Relaxed structures: NiAs

One point defect at a time was put into NiAs: As-on-Ni antisite; As vacancy. The perfect cell has 32 atoms. Its lattice was held, and the atoms relaxed.

A neutral As vacancy in NiAs (P63/mmc), 32-atom cell, relaxed in r2SCAN (VASP):
{"group": "P-6m2", "cell": {"a": 7.204, "c": 10.017}, "sites": [["As", "1b", 0, 0, 0.5], ["As", "2i", "2/3", "1/3", 0.2642], ["As", "3j", 0.502, 0.0041, 0], ["As", "3k", 0.006, 0.503, 0.5], ["As", "6n", 0.1636, 0.3273, 0.2397], ["Ni", "2h", "1/3", "2/3", 0.123], ["Ni", "2h", "1/3", "2/3", 0.3701], ["Ni", "6n", 0.3257, 0.1628, 0.3761], ["Ni", "6n", 0.3554, 0.1777, 0.1289]]}

A neutral As vacancy in NiAs (P63/mmc), 32-atom cell, relaxed in PBEsol (VASP):
{"group": "P-6m2", "cell": {"a": 7.204, "c": 9.886}, "sites": [["As", "1b", 0, 0, 0.5], ["As", "2i", "2/3", "1/3", 0.2633], ["As", "3j", 0.5014, 0.0029, 0], ["As", "3k", 0.0054, 0.5027, 0.5], ["As", "6n", 0.1638, 0.3277, 0.2403], ["Ni", "2h", "1/3", "2/3", 0.1233], ["Ni", "2h", "1/3", "2/3", 0.3706], ["Ni", "6n", 0.3256, 0.1628, 0.3761], ["Ni", "6n", 0.3534, 0.1767, 0.1285]]}
